Relaxed structures: CuAlO2

In CuAlO2, one Al atom in 16 was replaced by Cr or Ag. All runs used one cell of 64 atoms, in which the atoms and the lattice relaxed.

Cr substituting for Al in CuAlO2 (R-3m), 1 in 16, spin-polarized, relaxed in HSE06:
{"group": "R-3m", "cell": {"a": 11.454, "c": 16.935}, "sites": [["Al", "9e", 0, 0.5, 0], ["Al", "18f", 0, 0.2516, 0], ["Al", "18h", 0.0832, 0.1664, 0.6667], ["Cr", "3a", 0, 0, 0], ["Cu", "3b", 0, 0, 0.5], ["Cu", "9d", 0, 0.5, 0.5], ["Cu", "18g", 0, 0.2496, 0.5], ["Cu", "18h", 0.0839, 0.1677, 0.1669], ["O", "6c", 0, 0, 0.39], ["O", "18h", 0.0006, 0.5003, 0.3902], ["O", "18h", 0.0832, 0.1664, 0.2767], ["O", "18h", 0.0866, 0.1732, 0.0573], ["O", "36i", 0.0007, 0.2499, 0.39]]}

Cr substituting for Al in CuAlO2 (R-3m), 1 in 16, spin-polarized, relaxed in PBEsol:
{"group": "R-3m", "cell": {"a": 11.426, "c": 16.905}, "sites": [["Al", "9e", 0, 0.5, 0], ["Al", "18f", 0, 0.2512, 0], ["Al", "18h", 0.0832, 0.1665, 0.6667], ["Cr", "3a", 0, 0, 0], ["Cu", "3b", 0, 0, 0.5], ["Cu", "9d", 0, 0.5, 0.5], ["Cu", "18g", 0, 0.2497, 0.5], ["Cu", "18h", 0.0836, 0.1673, 0.1668], ["O", "6c", 0, 0, 0.3905], ["O", "18h", 0.0004, 0.5002, 0.3905], ["O", "18h", 0.0832, 0.1664, 0.2763], ["O", "18h", 0.0864, 0.1727, 0.0578], ["O", "36i", 0.0006, 0.2499, 0.3904]]}

Cr substituting for Al in CuAlO2 (R-3m), 1 in 16, spin-polarized, relaxed in r2SCAN:
{"group": "R-3m", "cell": {"a": 11.414, "c": 16.947}, "sites": [["Al", "9e", 0, 0.5, 0], ["Al", "18f", 0, 0.2515, 0], ["Al", "18h", 0.0832, 0.1664, 0.6667], ["Cr", "3a", 0, 0, 0], ["Cu", "3b", 0, 0, 0.5], ["Cu", "9d", 0, 0.5, 0.5], ["Cu", "18g", 0, 0.2495, 0.5], ["Cu", "18h", 0.0839, 0.1678, 0.1669], ["O", "6c", 0, 0, 0.3901], ["O", "18h", 0.0005, 0.5003, 0.3903], ["O", "18h", 0.0832, 0.1664, 0.2766], ["O", "18h", 0.0868, 0.1736, 0.0576], ["O", "36i", 0.0007, 0.2499, 0.3901]]}

Cr substituting for Al in CuAlO2 (R-3m), 1 in 16, spin-polarized, relaxed in r2SCAN+rVV10:
{"group": "R-3m", "cell": {"a": 11.377, "c": 16.926}, "sites": [["Al", "9e", 0, 0.5, 0], ["Al", "18f", 0, 0.2515, 0], ["Al", "18h", 0.0832, 0.1664, 0.6667], ["Cr", "3a", 0, 0, 0], ["Cu", "3b", 0, 0, 0.5], ["Cu", "9d", 0, 0.5, 0.5], ["Cu", "18g", 0, 0.2495, 0.5], ["Cu", "18h", 0.0838, 0.1676, 0.1669], ["O", "6c", 0, 0, 0.3903], ["O", "18h", 0.0005, 0.5002, 0.3904], ["O", "18h", 0.0832, 0.1664, 0.2765], ["O", "18h", 0.0868, 0.1736, 0.0578], ["O", "36i", 0.0007, 0.2499, 0.3902]]}

Ag substituting for Al in CuAlO2 (R-3m), 1 in 16, spin-polarized, relaxed in HSE06:
{"group": "R-3m", "cell": {"a": 11.521, "c": 16.95}, "sites": [["Ag", "3a", 0, 0, 0], ["Al", "9e", 0, 0.5, 0], ["Al", "18f", 0, 0.2543, 0], ["Al", "18h", 0.0829, 0.1659, 0.6667], ["Cu", "3b", 0, 0, 0.5], ["Cu", "9d", 0, 0.5, 0.5], ["Cu", "18g", 0, 0.2488, 0.5], ["Cu", "18h", 0.0862, 0.1723, 0.1678], ["O", "6c", 0, 0, 0.39], ["O", "18h", 0.0016, 0.5008, 0.3905], ["O", "18h", 0.083, 0.1659, 0.2769], ["O", "18h", 0.0934, 0.1868, 0.0596], ["O", "36i", 0.0022, 0.2497, 0.3898]]}

Ag substituting for Al in CuAlO2 (R-3m), 1 in 16, spin-polarized, relaxed in PBEsol:
{"group": "R-3m", "cell": {"a": 11.51, "c": 16.908}, "sites": [["Ag", "3a", 0, 0, 0], ["Al", "9e", 0, 0.5, 0], ["Al", "18f", 0, 0.2534, 0], ["Al", "18h", 0.0831, 0.1661, 0.6667], ["Cu", "3b", 0, 0, 0.5], ["Cu", "9d", 0, 0.5, 0.5], ["Cu", "18g", 0, 0.2485, 0.5], ["Cu", "18h", 0.0888, 0.1776, 0.1678], ["O", "6c", 0, 0, 0.3903], ["O", "18h", 0.0016, 0.5008, 0.3909], ["O", "18h", 0.083, 0.1659, 0.2764], ["O", "18h", 0.095, 0.1899, 0.0609], ["O", "36i", 0.0025, 0.2496, 0.3902]]}

Ag substituting for Al in CuAlO2 (R-3m), 1 in 16, spin-polarized, relaxed in r2SCAN:
{"group": "R-3m", "cell": {"a": 11.496, "c": 16.947}, "sites": [["Ag", "3a", 0, 0, 0], ["Al", "9e", 0, 0.5, 0], ["Al", "18f", 0, 0.2538, 0], ["Al", "18h", 0.083, 0.166, 0.6669], ["Cu", "3b", 0, 0, 0.5], ["Cu", "9d", 0, 0.5, 0.5], ["Cu", "18g", 0, 0.2485, 0.5], ["Cu", "18h", 0.0886, 0.1772, 0.1677], ["O", "6c", 0, 0, 0.39], ["O", "18h", 0.0018, 0.5009, 0.3907], ["O", "18h", 0.083, 0.1659, 0.2766], ["O", "18h", 0.0951, 0.1901, 0.0605], ["O", "36i", 0.0026, 0.2496, 0.3898]]}

Ag substituting for Al in CuAlO2 (R-3m), 1 in 16, spin-polarized, relaxed in r2SCAN+rVV10:
{"group": "R-3m", "cell": {"a": 11.455, "c": 16.926}, "sites": [["Ag", "3a", 0, 0, 0], ["Al", "9e", 0, 0.5, 0], ["Al", "18f", 0, 0.2538, 0], ["Al", "18h", 0.083, 0.166, 0.6668], ["Cu", "3b", 0, 0, 0.5], ["Cu", "9d", 0, 0.5, 0.5], ["Cu", "18g", 0, 0.2485, 0.5], ["Cu", "18h", 0.0882, 0.1763, 0.1678], ["O", "6c", 0, 0, 0.3901], ["O", "18h", 0.0016, 0.5008, 0.3908], ["O", "18h", 0.083, 0.1659, 0.2766], ["O", "18h", 0.0949, 0.1897, 0.0606], ["O", "36i", 0.0025, 0.2496, 0.39]]}
